Relaxed structures: PbSe

In PbSe, one Pb atom in 16 was replaced by V or Ni. All runs used one cell of 32 atoms, in which the atoms and the lattice relaxed.

PbSe (Fm-3m), relaxed in HSE06:
{"group": "Fm-3m", "cell": {"a": 6.176}, "sites": [["Pb", "4a", 0, 0, 0], ["Se", "4b", 0, 0, 0.5]]}

PbSe (Fm-3m), relaxed in PBE0-1/3:
{"group": "Fm-3m", "cell": {"a": 6.16}, "sites": [["Pb", "4a", 0, 0, 0], ["Se", "4b", 0, 0, 0.5]]}

V substituting for Pb in PbSe (Fm-3m), 1 in 16, spin-polarized, relaxed in HSE06:
{"group": "R3m", "cell": {"a": 17.357, "c": 10.651}, "sites": [["Pb", "9b", 0.0072, 0.5036, 0.9863], ["Pb", "9b", 0.082, 0.1639, 0.6704], ["Pb", "9b", 0.1669, 0.0834, 0.3318], ["Pb", "18c", 0.0858, 0.4179, 0.6624], ["Se", "3a", 0, 0, 0.5043], ["Se", "9b", 0.0788, 0.1576, 0.1606], ["Se", "9b", 0.1502, 0.0751, 0.8529], ["Se", "9b", 0.1667, 0.3333, 0.8376], ["Se", "18c", 0.0843, 0.4157, 0.1705], ["V", "3a", 0, 0, 0.9988]]}

V substituting for Pb in PbSe (Fm-3m), 1 in 16, spin-polarized, relaxed in PBEsol:
{"group": "R3m", "cell": {"a": 17.146, "c": 10.507}, "sites": [["Pb", "9b", 0.0128, 0.5064, 0.9844], ["Pb", "9b", 0.0822, 0.1644, 0.6714], ["Pb", "9b", 0.1666, 0.0833, 0.3336], ["Pb", "18c", 0.0859, 0.4175, 0.6635], ["Se", "3a", 0, 0, 0.5035], ["Se", "9b", 0.0761, 0.1522, 0.155], ["Se", "9b", 0.1439, 0.072, 0.859], ["Se", "9b", 0.1667, 0.3334, 0.8369], ["Se", "18c", 0.0837, 0.4162, 0.1688], ["V", "3a", 0, 0, 0.0008]]}

V substituting for Pb in PbSe (Fm-3m), 1 in 16, spin-polarized, relaxed in r2SCAN:
{"group": "R3m", "cell": {"a": 17.366, "c": 10.66}, "sites": [["Pb", "9b", 0.0077, 0.5038, 0.9861], ["Pb", "9b", 0.082, 0.1641, 0.6697], ["Pb", "9b", 0.1669, 0.0834, 0.3314], ["Pb", "18c", 0.0858, 0.4178, 0.6619], ["Se", "3a", 0, 0, 0.5044], ["Se", "9b", 0.0786, 0.1572, 0.1607], ["Se", "9b", 0.1493, 0.0747, 0.8541], ["Se", "9b", 0.1667, 0.3333, 0.8377], ["Se", "18c", 0.0842, 0.4157, 0.1709], ["V", "3a", 0, 0, 0.9989]]}

V substituting for Pb in PbSe (Fm-3m), 1 in 16, spin-polarized, relaxed in PBE0-1/3:
{"group": "R3m", "cell": {"a": 17.308, "c": 10.605}, "sites": [["Pb", "9b", 0.0047, 0.5023, 0.9917], ["Pb", "9b", 0.0823, 0.1646, 0.6718], ["Pb", "9b", 0.166, 0.083, 0.3329], ["Pb", "18c", 0.0858, 0.4182, 0.6656], ["Se", "3a", 0, 0, 0.5012], ["Se", "9b", 0, 0.5, 0.5011], ["Se", "9b", 0.0786, 0.1571, 0.1587], ["Se", "9b", 0.1529, 0.0765, 0.8489], ["Se", "18c", 0.0839, 0.4161, 0.1686], ["V", "3a", 0, 0, 0.9983]]}

Ni substituting for Pb in PbSe (Fm-3m), 1 in 16, spin-polarized, relaxed in HSE06:
{"group": "R3m", "cell": {"a": 17.397, "c": 10.74}, "sites": [["Ni", "3a", 0, 0, 0.9299], ["Pb", "9b", 0.0041, 0.502, 0.9897], ["Pb", "9b", 0.0834, 0.1668, 0.662], ["Pb", "9b", 0.1674, 0.0837, 0.3303], ["Pb", "18c", 0.0019, 0.2491, 0.9986], ["Se", "3a", 0, 0, 0.5052], ["Se", "9b", 0.0001, 0.5, 0.5056], ["Se", "9b", 0.0856, 0.1711, 0.1734], ["Se", "9b", 0.149, 0.0745, 0.85], ["Se", "18c", 0.0833, 0.4151, 0.1696]]}

Ni substituting for Pb in PbSe (Fm-3m), 1 in 16, spin-polarized, relaxed in PBEsol (doubtful: this method may have relaxed the cell to another structure than the given one):
{"group": "R3m", "cell": {"a": 17.156, "c": 10.607}, "sites": [["Ni", "3a", 0, 0, 0.8714], ["Pb", "9b", 0.0829, 0.1659, 0.6639], ["Pb", "9b", 0.1667, 0.3334, 0.3319], ["Pb", "9b", 0.1668, 0.0834, 0.3318], ["Pb", "18c", 0.0016, 0.2484, 0.0041], ["Se", "3a", 0, 0, 0.5001], ["Se", "9b", 0.0007, 0.5004, 0.5032], ["Se", "9b", 0.0868, 0.1736, 0.1774], ["Se", "9b", 0.1536, 0.0768, 0.8472], ["Se", "18c", 0.0824, 0.4148, 0.1692]]}

Ni substituting for Pb in PbSe (Fm-3m), 1 in 16, spin-polarized, relaxed in PBE0-1/3:
{"group": "R3m", "cell": {"a": 17.352, "c": 10.692}, "sites": [["Ni", "3a", 0, 0, 0.9339], ["Pb", "9b", 0.0051, 0.5026, 0.9894], ["Pb", "9b", 0.0836, 0.1671, 0.6644], ["Pb", "9b", 0.1669, 0.0835, 0.332], ["Pb", "18c", 0.0012, 0.2486, 0.0002], ["Se", "3a", 0, 0, 0.5028], ["Se", "9b", 0, 0.5, 0.5028], ["Se", "9b", 0.0847, 0.1695, 0.171], ["Se", "9b", 0.1499, 0.075, 0.8497], ["Se", "18c", 0.0833, 0.4158, 0.1687]]}
